Sc3LiIn3Si2 (P-62m)

This crystal was derived from Sc3CuIn3Si2 (P-62m) by replacing Cu by Li.

The DFT code relaxed the cell in r2SCAN, with the DFT code's soft PAW datasets, plane waves to 500 eV, Gaussian smearing of 0.1 eV. A copy was also relaxed with the hybrid HSE06 and PBEsol.

Computing times, on virtual CPUs of a shared AMD EPYC server
Method | k-points | One run
r2SCAN | 5×5×8 | 44 s on 1 CPU
PBEsol | 5×5×8 | 24 s on 1 CPU
r2SCAN+D3(BJ)-ATM+SOC | 5×5×8 | 1.7 min on 6 CPUs
HSE06 | 5×5×8 | 68 s on 4 CPUs
One run is the wall time to compute the 9-atom cell from scratch, at fixed geometry with those k-points, plus any analysis of its bands, orbitals and charges, which differs between methods.

The resistivity is only the part that phonons cause in a perfect, ordered crystal, by the Boltzmann equation with harmonic phonons and no thermal expansion. In tests, half of 74 compounds measured 1.1 to 2 times r2SCAN's value, or 1.2 to 2.1 times PBEsol's, in part from their defects. A quarter measured more, carbides often several times as much, and a few about a third less than was computed. The mean over directions is the inverse of the mean conductivity, and is near a polycrystal's value. HSE06 tends to make a metal's bands too wide and its moments too large, so a GGA is often nearer to measurement.

data_Sc3LiIn3Si2
_symmetry_space_group_name_H-M 'P-62m'
_symmetry_Int_Tables_number 189
_cell_length_a 7.137
_cell_length_b 7.137
_cell_length_c 3.948
_cell_angle_alpha 90
_cell_angle_beta 90
_cell_angle_gamma 120
loop_
_atom_site_label
_atom_site_fract_x
_atom_site_fract_y
_atom_site_fract_z
Si1 0.3333 0.6667 0.5
Sc1 0 0.5896 0
Li1 0 0 0
In1 0 0.2543 0.5

At 0 K, r2SCAN finds no imaginary vibration in a supercell of 108 atoms.

Property | r2SCAN | HSE06 | PBEsol
Formation energy (eV/atom) | −0.487 | −0.469 | −0.478
Volume per atom (Å³) | 19.35 | 19.31 | 18.81
Resistivity from phonons at 300 K (mean over directions), in μΩ cm | 37.1 | n/a | 37.7
Bulk modulus (GPa) | n/a | n/a | 77

It has no band gap in r2SCAN, and the states at the Fermi level are mainly Sc d. It has none in HSE06 either.